Relaxed structures: PtPd2Ni5

One point defect at a time was put into PtPd2Ni5: Pd-on-Ni antisite (site 5 of 5); Pt vacancy. The perfect cell has 32 atoms. Its lattice was held, and the atoms relaxed.

PtPd2Ni5 (Pmm2), spin-polarized, relaxed in r2SCAN:
{"group": "Pmm2", "cell": {"a": 3.598, "b": 3.714, "c": 7.419}, "sites": [["Ni", "1a", 0, 0, 0.25], ["Ni", "1a", 0, 0, 0.7481], ["Ni", "1b", 0, 0.5, 0.0127], ["Ni", "1b", 0, 0.5, 0.4875], ["Ni", "1d", 0.5, 0.5, 0.2507], ["Pd", "1c", 0.5, 0, 0.0098], ["Pd", "1d", 0.5, 0.5, 0.7513], ["Pt", "1c", 0.5, 0, 0.49]]}

PtPd2Ni5 (Pmm2), spin-polarized, relaxed in PBEsol:
{"group": "Pmm2", "cell": {"a": 3.585, "b": 3.685, "c": 7.354}, "sites": [["Ni", "1a", 0, 0, 0.0116], ["Ni", "1a", 0, 0, 0.4886], ["Ni", "1b", 0, 0.5, 0.2502], ["Ni", "1b", 0, 0.5, 0.7482], ["Ni", "1c", 0.5, 0, 0.2505], ["Pd", "1c", 0.5, 0, 0.7512], ["Pd", "1d", 0.5, 0.5, 0.0096], ["Pt", "1d", 0.5, 0.5, 0.4901]]}

A neutral Pd-on-Ni antisite (site 5 of 5) in PtPd2Ni5 (Pmm2), 32-atom cell, spin-polarized, relaxed in r2SCAN:
{"group": "Fmm2", "cell": {"a": 7.428, "b": 14.39, "c": 14.839}, "sites": [["Ni", "4a", 0, 0, 0.3753], ["Ni", "4a", 0, 0, 0.626], ["Ni", "4a", 0, 0, 0.8753], ["Ni", "8b", 0.25, 0.25, 0.0052], ["Ni", "8b", 0.25, 0.25, 0.2437], ["Ni", "8c", 0, 0.2495, 0.6243], ["Ni", "8c", 0, 0.2498, 0.8768], ["Ni", "8d", 0.2464, 0, 0.7468], ["Ni", "8d", 0.2497, 0, 0.5038], ["Ni", "16e", 0.2489, 0.1272, 0.6246], ["Pd", "4a", 0, 0, 0.1267], ["Pd", "8c", 0, 0.1263, 0.7441], ["Pd", "8c", 0, 0.1291, 0.2489], ["Pd", "16e", 0.2488, 0.1252, 0.8742], ["Pt", "8c", 0, 0.1228, 0.5045], ["Pt", "8c", 0, 0.1292, 0.0028]]}

A neutral Pd-on-Ni antisite (site 5 of 5) in PtPd2Ni5 (Pmm2), 32-atom cell, spin-polarized, relaxed in PBEsol:
{"group": "Fmm2", "cell": {"a": 7.37, "b": 14.341, "c": 14.707}, "sites": [["Ni", "4a", 0, 0, 0.3755], ["Ni", "4a", 0, 0, 0.625], ["Ni", "4a", 0, 0, 0.8759], ["Ni", "8b", 0.25, 0.25, 0.0052], ["Ni", "8b", 0.25, 0.25, 0.2443], ["Ni", "8c", 0, 0.2499, 0.6247], ["Ni", "8c", 0, 0.25, 0.876], ["Ni", "8d", 0.2474, 0, 0.7468], ["Ni", "8d", 0.2484, 0, 0.5035], ["Ni", "16e", 0.2485, 0.1271, 0.6246], ["Pd", "4a", 0, 0, 0.1263], ["Pd", "8c", 0, 0.1253, 0.7452], ["Pd", "8c", 0, 0.1288, 0.2479], ["Pd", "16e", 0.25, 0.1253, 0.3744], ["Pt", "8c", 0, 0.1248, 0.5048], ["Pt", "8c", 0, 0.1282, 0.0023]]}

A neutral Pt vacancy in PtPd2Ni5 (Pmm2), 32-atom cell, spin-polarized, relaxed in r2SCAN:
{"group": "Fmm2", "cell": {"a": 7.428, "b": 14.39, "c": 14.839}, "sites": [["Ni", "8b", 0.25, 0.25, 0.4991], ["Ni", "8c", 0, 0.119, 0.9963], ["Ni", "8c", 0, 0.1246, 0.2517], ["Ni", "8c", 0, 0.1247, 0.7515], ["Ni", "8c", 0, 0.1257, 0.5], ["Ni", "8d", 0.2467, 0, 0.9983], ["Ni", "16e", 0.2466, 0.1233, 0.8807], ["Ni", "16e", 0.2496, 0.1245, 0.619], ["Pd", "4a", 0, 0, 0.1208], ["Pd", "4a", 0, 0, 0.6222], ["Pd", "8b", 0.25, 0.25, 0.2492], ["Pd", "8c", 0, 0.2487, 0.1186], ["Pd", "8d", 0.2425, 0, 0.7539], ["Pt", "4a", 0, 0, 0.3806], ["Pt", "8c", 0, 0.2454, 0.8803]]}

A neutral Pt vacancy in PtPd2Ni5 (Pmm2), 32-atom cell, spin-polarized, relaxed in PBEsol:
{"group": "Fmm2", "cell": {"a": 7.37, "b": 14.341, "c": 14.707}, "sites": [["Ni", "8b", 0.25, 0.25, 0.4992], ["Ni", "8c", 0, 0.1197, 0.9965], ["Ni", "8c", 0, 0.1239, 0.2518], ["Ni", "8c", 0, 0.1249, 0.4995], ["Ni", "8c", 0, 0.1258, 0.751], ["Ni", "8d", 0.2444, 0, 0.9975], ["Ni", "16e", 0.2454, 0.1235, 0.8805], ["Ni", "16e", 0.2494, 0.1241, 0.6193], ["Pd", "4a", 0, 0, 0.1221], ["Pd", "4a", 0, 0, 0.6207], ["Pd", "8b", 0.25, 0.25, 0.2494], ["Pd", "8c", 0, 0.2483, 0.119], ["Pd", "8d", 0.2396, 0, 0.7546], ["Pt", "4a", 0, 0, 0.38], ["Pt", "8c", 0, 0.2485, 0.8804]]}
